Computed properties of RuCu2Al3 (Fmm2)

The starting structure is that of Al2Cu (I4/mcm), with 1/4 of the Al replaced by Ru in one ordered arrangement.

VASP relaxed the cell in r2SCAN, with PBE PAW potentials (Al, Cu, Ru_pv), a 500 eV cutoff, Gaussian smearing of 0.1 eV. A copy was also relaxed with the machine-learned potential MACE-MPA-0.

Computing times, on virtual CPUs of a shared server
Method | k-points | One run
r2SCAN (VASP) | 10×10×10 | not given
r2SCAN (GPAW) | 10×10×10 | 6.7 min on 8 CPUs
revTPSS (VASP) | 10×10×10 | not given
MACE-MPA-0 | n/a | under 1 s on 1 CPU
One run is the wall time to compute the 6-atom cell from scratch, at fixed geometry with those k-points, plus any analysis of its bands, orbitals and charges, which differs between methods.

A machine-learned potential finds that this structure, once disturbed, distorts and gains at least 51 meV per atom. The density of states is a broadened average over interpolated bands, and can be 20% or more from the value at the Fermi level itself.

The crystal is orthorhombic, Fmm2 (No. 42), with a = 4.659 Å, b = 8.350 Å, c = 8.392 Å. Its sites are Al 8c (0, 0.161, 0.022), 4a (0, 0, 0.313); Cu 8b (1/4, 1/4, 0.269); Ru 4a (0, 0, 0.605).

At 0 K, MACE-MPA-0 finds it unstable, with imaginary vibration at the zone centre (down to 38i cm⁻¹).

Property | Method and value
Formation energy (eV/atom) | r2SCAN gives −0.216, MACE-MPA-0 gives −0.188
Volume per atom (Å³) | r2SCAN gives 13.60, MACE-MPA-0 gives 13.85
Density of states at E_F (states/eV per atom) | r2SCAN gives 0.42

It has no band gap in r2SCAN.